Relaxed structures from a DFT study of interstitial Al in GaAs (F-43m)

They can include metastable forms, forms that only their symmetry keeps from distorting, and reference structures, such as a clean host or a free molecule. Many lattices were held, and may come from another functional.

A supercell with the defect (1 Al, 32 As and 32 Ga atoms, charge +1), relaxed in r2SCAN:
65
Lattice="0 11.3437 0 -11.3437 0 0 0 0 11.3437" pbc="T T T"
Ga -5.662 0.006 0.011
Ga -0.008 0.019 0.034
Ga -8.503 2.847 0.011
Ga -2.834 2.841 0.005
Ga -11.33 5.655 0.032
Ga -5.668 5.675 0.005
Ga -8.49 8.501 0.034
Ga -2.854 8.522 0.032
As -9.916 1.433 1.427
As -4.258 1.43 1.412
As -7.079 4.251 1.412
As -1.421 4.261 1.423
As -9.921 7.092 1.428
As -4.248 7.088 1.423
As -7.076 9.936 1.428
As -1.417 9.932 1.428
Ga -8.479 0.03 2.832
Ga -5.667 2.841 2.839
Ga -11.33 2.868 2.819
Ga -8.512 5.646 2.81
Ga -2.83 5.679 2.843
Ga -5.641 8.522 2.819
Ga -0.007 8.501 2.833
Ga -2.863 11.34 2.81
As -1.493 1.499 4.178
As -4.248 4.261 4.25
As -7.01 7.015 4.178
As -9.914 9.939 4.227
As -7.075 1.434 4.266
As -9.921 4.266 4.253
As -1.413 7.096 4.258
As -4.243 9.932 4.253
Ga -0.098 0.142 5.574
Ga -8.366 8.411 5.574
Ga -5.639 0.019 5.664
Ga -8.49 2.87 5.664
Ga -2.854 2.868 5.686
Ga -5.641 5.655 5.686
Ga -0.007 5.669 5.665
Ga -2.84 8.501 5.665
Ga -9.97 9.883 7.048
As -4.243 1.433 7.098
As -9.923 1.479 7.091
As -7.076 4.265 7.098
As -1.417 4.266 7.094
As -9.914 7.065 7.101
As -4.243 7.092 7.094
As -7.03 9.929 7.091
As -1.444 9.938 7.101
Ga -2.841 0.03 8.538
Ga -5.662 2.847 8.514
Ga -0.008 2.87 8.526
Ga -2.863 5.646 8.504
Ga -8.479 5.668 8.538
Ga -5.639 8.501 8.526
Al -8.462 0.047 8.554
Ga -0.099 8.41 8.651
As -1.405 1.434 9.939
As -9.916 4.265 9.938
As -4.258 4.251 9.936
As -7.075 7.104 9.939
As -4.243 9.936 9.938
As -7.062 1.447 9.952
As -1.494 7.015 10.005
As -9.924 9.929 9.984

A supercell with the defect (1 Al, 108 As and 108 Ga atoms, charge +1), relaxed in r2SCAN:
217
Lattice="0 17.0155 0 -17.0155 0 0 0 0 17.0155" pbc="T T T"
Ga -11.326 0 0.017
Ga -5.675 0.007 0.009
Ga -0.017 0.017 0.037
Ga -8.505 2.84 0.003
Ga -2.839 2.845 0.009
Ga -14.18 2.853 0.017
Ga -11.34 5.675 0.003
Ga -5.674 5.673 0.005
Ga -0.001 5.679 0.009
Ga -14.173 8.505 0.009
Ga -8.506 8.506 0.005
Ga -2.839 8.502 0.006
Ga -17.005 11.309 0.04
Ga -11.334 11.341 0.009
Ga -5.678 11.341 0.006
Ga -14.163 14.163 0.037
Ga -8.501 14.179 0.009
Ga -2.871 14.19 0.04
As -15.594 1.427 1.431
As -9.918 1.423 1.425
As -4.254 1.422 1.423
As -12.757 4.261 1.425
As -7.09 4.256 1.42
As -1.418 4.259 1.424
As -15.596 7.092 1.425
As -9.924 7.09 1.42
As -4.257 7.089 1.423
As -12.758 9.926 1.423
As -7.091 9.923 1.423
As -1.425 9.909 1.438
As -15.598 12.752 1.435
As -9.921 12.762 1.424
As -4.271 12.755 1.438
As -12.753 15.602 1.431
As -7.088 15.599 1.425
As -1.427 15.597 1.435
Ga -14.176 0.004 2.844
Ga -8.505 0.004 2.838
Ga -2.843 0.006 2.846
Ga -11.34 2.84 2.838
Ga -5.673 2.841 2.837
Ga 0 2.846 2.843
Ga -14.176 5.675 2.838
Ga -8.506 5.674 2.838
Ga -2.838 5.675 2.839
Ga -17.014 8.502 2.847
Ga -11.339 8.507 2.837
Ga -5.672 8.508 2.839
Ga -14.174 11.337 2.846
Ga -8.505 11.342 2.839
Ga -2.838 11.342 2.845
Ga -11.334 14.18 2.843
Ga -5.678 14.182 2.847
Ga -0.001 14.179 2.845
As -12.757 1.423 4.256
As -7.093 1.423 4.251
As -1.418 1.423 4.256
As -15.596 4.261 4.257
As -9.924 4.256 4.254
As -4.256 4.258 4.253
As -12.757 7.087 4.25
As -7.089 7.091 4.255
As -1.421 7.092 4.256
As -15.597 9.923 4.258
As -9.922 9.924 4.253
As -4.255 9.925 4.258
As -12.757 12.762 4.256
As -7.088 12.759 4.256
As -1.419 12.761 4.258
As -15.596 15.6 4.257
As -9.919 15.6 4.257
As -4.257 15.599 4.258
Ga -11.334 0.008 5.668
Ga -5.681 0.004 5.662
Ga 0.001 0.005 5.669
Ga -14.172 2.846 5.668
Ga -8.506 2.841 5.67
Ga -2.838 2.842 5.666
Ga -17.013 5.684 5.665
Ga -11.339 5.674 5.67
Ga -5.672 5.675 5.672
Ga -14.176 8.499 5.662
Ga -8.505 8.508 5.672
Ga -2.836 8.51 5.673
Ga -11.338 11.342 5.666
Ga -5.67 11.343 5.673
Ga -0.001 11.34 5.671
Ga -14.175 14.181 5.669
Ga -8.496 14.182 5.665
Ga -2.84 14.179 5.671
As -15.596 1.427 7.083
As -9.921 1.423 7.09
As -4.271 1.428 7.072
As -12.757 4.259 7.09
As -7.091 4.258 7.088
As -1.424 4.274 7.074
As -15.596 7.095 7.087
As -9.922 7.089 7.088
As -4.255 7.094 7.089
As -12.752 9.909 7.072
As -7.086 9.925 7.089
As -1.418 9.927 7.091
As -15.594 12.76 7.085
As -9.906 12.756 7.074
As -4.253 12.762 7.091
As -12.753 15.6 7.083
As -7.085 15.599 7.087
As -1.42 15.602 7.085
Ga -14.152 0.028 8.488
Ga -8.497 0.007 8.5
Ga -11.334 2.846 8.504
Ga -5.677 2.842 8.505
Ga -17.004 2.876 8.472
Ga -14.173 5.683 8.5
Ga -8.505 5.675 8.506
Ga -2.837 5.681 8.506
Ga -11.338 8.503 8.505
Ga -5.67 8.51 8.507
Ga -0.001 8.507 8.504
Ga -14.186 11.308 8.472
Ga -8.499 11.343 8.506
Ga -2.84 11.34 8.504
Ga -11.304 14.191 8.472
Ga -5.673 14.179 8.504
Ga -0.014 14.166 8.49
Ga -2.872 17.009 8.472
As -1.504 1.506 9.84
As -12.674 12.676 9.84
As -12.75 1.43 9.928
As -7.087 1.423 9.926
As -15.598 4.271 9.916
As -9.92 4.26 9.927
As -4.27 4.274 9.919
As -12.757 7.092 9.926
As -7.088 7.092 9.923
As -1.419 7.094 9.925
As -15.594 9.92 9.924
As -9.906 9.91 9.919
As -4.254 9.926 9.927
As -7.086 12.761 9.925
As -1.421 12.759 9.924
As -15.59 15.605 9.89
As -9.909 15.598 9.916
As -4.26 15.602 9.924
Ga -0.107 0.143 11.238
Ga -14.037 14.073 11.238
Ga -11.307 0.016 11.326
Ga -5.675 0.005 11.345
Ga -8.5 2.845 11.343
Ga -14.164 2.873 11.326
Ga -11.335 5.68 11.343
Ga -5.678 5.683 11.345
Ga -0.001 5.681 11.343
Ga -14.175 8.505 11.345
Ga -8.497 8.502 11.345
Ga -2.84 8.506 11.343
Ga -5.674 11.34 11.343
Ga -0.013 11.327 11.33
Ga -8.499 14.179 11.343
Ga -2.853 14.167 11.33
Ga -2.872 2.876 11.354
Ga -11.304 11.308 11.354
Ga -15.642 15.554 12.713
As -9.914 1.427 12.766
As -4.261 1.426 12.764
As -15.601 1.478 12.759
As -12.753 4.266 12.766
As -7.088 4.26 12.764
As -1.428 4.271 12.761
As -15.596 7.092 12.764
As -9.92 7.092 12.764
As -4.258 7.094 12.764
As -12.753 9.919 12.764
As -7.086 9.922 12.764
As -1.42 9.92 12.766
As -15.59 12.727 12.768
As -9.909 12.752 12.761
As -4.26 12.759 12.766
As -12.702 15.595 12.759
As -7.088 15.599 12.764
As -1.453 15.605 12.768
Al -14.131 0.048 14.225
Ga -8.5 0.004 14.183
Ga -2.855 0.027 14.206
Ga -5.675 2.846 14.186
Ga -11.327 2.853 14.179
Ga -0.018 2.874 14.196
Ga -14.176 5.68 14.183
Ga -8.505 5.675 14.182
Ga -2.844 5.682 14.185
Ga -11.334 8.505 14.186
Ga -5.681 8.499 14.183
Ga 0.001 8.505 14.184
Ga -14.152 11.325 14.206
Ga -8.498 11.336 14.185
Ga -2.871 11.309 14.173
Ga -11.306 14.162 14.196
Ga -5.675 14.181 14.184
Ga -0.104 14.076 14.322
As -7.087 1.422 15.602
As -1.415 1.429 15.609
As -12.729 1.451 15.632
As -15.594 4.266 15.607
As -9.918 4.262 15.601
As -4.254 4.259 15.603
As -12.758 7.092 15.602
As -7.093 7.087 15.603
As -1.418 7.092 15.602
As -15.596 9.92 15.606
As -9.921 9.926 15.603
As -4.271 9.909 15.608
As -12.75 12.765 15.609
As -7.088 12.762 15.602
As -9.913 15.602 15.607
As -4.26 15.599 15.606
As -1.503 12.677 15.685
As -15.598 15.598 15.656

A supercell with the defect (1 Al, 32 As and 32 Ga atoms, charge +1), relaxed in HSE06 with r2SCAN's correction to the forces for the k-mesh:
65
Lattice="0 11.3332 0 -11.3332 0 0 0 0 11.3332" pbc="T T T"
Ga -5.653 0.004 0.014
Ga -0.008 0.018 0.031
Ga -8.497 2.848 0.014
Ga -2.83 2.839 0.004
Ga -11.319 5.649 0.032
Ga -5.662 5.671 0.005
Ga -8.483 8.493 0.03
Ga -2.852 8.515 0.032
As -9.908 1.43 1.426
As -4.253 1.429 1.413
As -7.072 4.248 1.413
As -1.42 4.256 1.422
As -9.912 7.085 1.426
As -4.244 7.081 1.422
As -7.071 9.926 1.426
As -1.416 9.923 1.426
Ga -8.473 0.028 2.829
Ga -5.663 2.838 2.837
Ga -11.32 2.864 2.816
Ga -8.505 5.641 2.808
Ga -2.827 5.673 2.839
Ga -5.637 8.514 2.816
Ga -0.007 8.494 2.83
Ga -2.86 11.329 2.808
As -1.493 1.498 4.173
As -4.244 4.257 4.246
As -7.003 7.008 4.174
As -9.906 9.928 4.226
As -7.07 1.431 4.261
As -9.912 4.26 4.25
As -1.412 7.088 4.253
As -4.24 9.922 4.25
Ga -0.1 0.141 5.566
Ga -8.36 8.401 5.566
Ga -5.636 0.019 5.659
Ga -8.482 2.865 5.66
Ga -2.852 2.866 5.681
Ga -5.635 5.649 5.682
Ga -0.007 5.664 5.66
Ga -2.837 8.494 5.659
Ga -9.955 9.879 7.048
As -4.24 1.43 7.091
As -9.914 1.472 7.084
As -7.071 4.261 7.091
As -1.415 4.261 7.087
As -9.906 7.061 7.093
As -4.239 7.086 7.087
As -7.029 9.92 7.084
As -1.44 9.928 7.093
Ga -2.838 0.028 8.528
Ga -5.654 2.847 8.503
Ga -0.007 2.865 8.518
Ga -2.859 5.642 8.495
Ga -8.473 5.663 8.528
Ga -5.637 8.494 8.518
Al -8.442 0.059 8.558
Ga -0.103 8.398 8.641
As -1.405 1.431 9.929
As -4.253 4.248 9.927
As -9.907 4.261 9.928
As -7.07 7.096 9.929
As -4.24 9.927 9.928
As -7.046 1.455 9.954
As -1.494 7.007 9.998
As -9.916 9.918 9.969

A supercell with the defect (1 Al, 32 As and 32 Ga atoms, charge +1), relaxed in PBEsol with r2SCAN's correction to the forces for the k-mesh:
65
Lattice="0 11.3667 0 -11.3667 0 0 0 0 11.3667" pbc="T T T"
Ga -5.67 0.004 0.015
Ga -0.005 0.018 0.029
Ga -2.838 2.847 0.004
Ga -8.523 2.857 0.015
Ga -11.351 5.665 0.033
Ga -5.679 5.689 0.004
Ga -8.509 8.521 0.029
Ga -2.861 8.542 0.032
As -9.936 1.433 1.431
As -4.266 1.434 1.416
As -7.092 4.26 1.416
As -1.424 4.269 1.426
As -9.941 7.108 1.43
As -4.257 7.102 1.426
As -7.093 9.956 1.431
As -1.418 9.951 1.43
Ga -8.499 0.027 2.841
Ga -5.679 2.847 2.846
Ga -11.35 2.874 2.824
Ga -8.532 5.655 2.814
Ga -2.835 5.691 2.848
Ga -5.652 8.542 2.824
Ga -0.006 8.52 2.841
Ga -2.871 11.36 2.814
As -1.504 1.507 4.179
As -7.018 7.022 4.179
As -9.936 9.957 4.244
As -7.09 1.436 4.275
As -9.941 4.273 4.265
As -4.256 4.269 4.258
As -1.417 7.109 4.267
As -4.253 9.951 4.265
Ga -0.105 0.141 5.578
Ga -8.385 8.421 5.578
Ga -5.656 0.018 5.679
Ga -8.508 2.871 5.679
Ga -2.861 2.874 5.699
Ga -5.651 5.665 5.699
Ga -0.005 5.683 5.678
Ga -2.843 8.521 5.678
As -4.253 1.433 7.114
As -9.943 1.468 7.106
As -7.093 4.273 7.114
As -1.418 4.273 7.108
As -9.934 7.087 7.114
As -4.253 7.109 7.108
Ga -9.98 9.912 7.072
As -7.058 9.951 7.106
As -1.439 9.958 7.113
Ga -5.669 2.857 8.527
Ga -0.005 2.871 8.543
Ga -2.87 5.656 8.518
Ga -5.655 8.521 8.542
Ga -2.843 0.028 8.551
Al -8.463 0.063 8.586
Ga -8.498 5.683 8.551
Ga -0.105 8.421 8.666
As -1.407 1.435 9.959
As -7.065 1.461 9.985
As -9.936 4.274 9.956
As -4.266 4.26 9.957
As -1.504 7.022 10.032
As -7.091 7.119 9.959
As -9.942 9.951 9.992
As -4.252 9.957 9.956
